Ga4AlP5 (I-4m2)

The starting structure is that of GaP (F-43m), with 1/5 of the Ga replaced by Al in one ordered arrangement.

PBE: plane-wave DFT (Quantum ESPRESSO), gave the structure
MACE-MPA-0+D3(BJ): machine-learned potential, relaxed for itself
LDA: plane-wave DFT (VASP), at the PBE geometry

Computing times, on virtual CPUs of a shared server
Method | k-points | One run
PBE (Quantum ESPRESSO) | 6×6×6 | 2.7 min on 8 CPUs
LDA (VASP) | 6×6×6 | not given
MACE-MPA-0+D3(BJ) | n/a | under 1 s on 1 CPU
One run is the wall time to compute the 10-atom cell from scratch, at fixed geometry with those k-points, plus any analysis of its bands, orbitals and charges, which differs between methods.

The formation energy's elemental references include orthorhombic P.

The crystal is tetragonal (I-4m2). Its primitive cell in POSCAR format:
Ga4AlP5
1.0
0 -3.8946 0
-3.8946 0 0
1.9473 -1.9473 -13.7375
Al P Ga
1 5 4
Direct
0 0 0
0.9503 0.5497 0.0995
0.35 0.15 0.3
0.75 0.75 0.5
0.15 0.35 0.7
0.5497 0.9503 0.9005
0.6 0.4 0.8
0.4 0.6 0.2
0.8 0.2 0.4
0.2 0.8 0.6

Al has 4 P at 2.38 Å; Ga has 4 P at 2.38 to 2.39 Å.

Property | Method and value
Band gap (eV) | PBE gives 1.62, LDA gives 1.47
Formation energy (eV/atom) | PBE gives −0.468, MACE-MPA-0+D3(BJ) gives −0.446
Volume per atom (Å³) | PBE gives 20.84, MACE-MPA-0+D3(BJ) gives 20.22
Bulk modulus (GPa) | MACE-MPA-0+D3(BJ) gives 87
Harmonic-mean hole mass (m_e) | LDA gives 0.22

In PBE the gap is direct; the valence edge is mainly P p.

At 0 K, MACE-MPA-0+D3(BJ) finds no imaginary vibration in a supercell of 40 atoms.